Trigonal IrRu4Ag from first principles

This crystal was modelled from IrCo4Ag (P3m1; itself made from Co by substitution) by replacing Co by Ru.

How was it computed?
The geometry is from r2SCAN (our DFT code, 500 eV cutoff) under symmetry constraints. Values from the hybrid HSE06 (our DFT code), PBEsol (our DFT code) and the machine-learned potential MACE-MPA-0 follow a separate relaxation.

Computing times, on virtual CPUs of a shared AMD EPYC server
Method | k-points | One run
r2SCAN (our DFT code) | 17×17×3 | 81 s on 1 CPU
PBEsol (our DFT code) | 17×17×3 | 69 s on 1 CPU
TPSS (VASP) | 17×17×3 | not given
HSE06 (our DFT code) | 14×14×3 | 42 s on 8 CPUs
HISS (our DFT code) | 14×14×3 | 46 s on 8 CPUs
MACE-MPA-0 | n/a | under 1 s on 1 CPU
PBEsol+DMFT (w2dynamics) | 22×22×4 | not given
One run is the wall time to compute the 6-atom cell from scratch, at fixed geometry with those k-points, plus any analysis of its bands, orbitals and charges, which differs between methods. DMFT's k-points and times are for primitive cells, which can have fewer atoms, and one run covers its bands and all the iterations of its loop.

HSE06 tends to make a metal's bands too wide and its moments too large, so a GGA is often nearer to measurement. The density of states is a broadened average over interpolated bands, and can be 20% or more from the value at the Fermi level itself.

What does the calculation predict?
Property | r2SCAN | HSE06 | PBEsol | MACE-MPA-0
Formation energy (eV/atom) | 0.120 | 0.147 | 0.116 | 0.134
Volume per atom (Å³) | 14.22 | 14.00 | 13.98 | 14.47
Bulk modulus (GPa) | 266 | n/a | 283 | 254
Density of states at E_F (states/eV per atom) | 0.85 | 0.65 | 0.87 | n/a
Shear modulus (GPa) | 119 | n/a | 129 | 122
Debye temperature from elasticity (K) | 405 | n/a | 420 | 410
Highest phonon at Γ (cm⁻¹) | n/a | n/a | 274 | 209

It has no band gap in r2SCAN, and the states at the Fermi level are mainly Ru d and Ir d. It has none in HSE06 or HISS either. mBEEF in the program VASP has no result, as its relaxation didn't settle in 14 steps. Dynamical mean-field theory (PBEsol+DMFT in w2dynamics; U = 4.7 eV and J = 0.62 eV on Ru d) describes the paramagnet at 600 K. Such results depend on U and J. The paramagnet is a Fermi liquid. It has a mass enhancement of 1.1 and no large unscreened d moment.

What is known of its stability?
At 0 K, PBEsol finds no imaginary vibration at the zone centre. In r2SCAN it is unstable against its elements.

Where are the atoms?
The crystal is trigonal, P3m1 (No. 156), with a = 2.717 Å, c = 13.342 Å. Its sites are Ru 1b (1/3, 2/3, 0.4350), 1c (2/3, 1/3, 0.5888), 1b (1/3, 2/3, 0.7488), 1c (2/3, 1/3, 0.9080); Ag 1c (2/3, 1/3, 0.2522); Ir 1b (1/3, 2/3, 0.0673).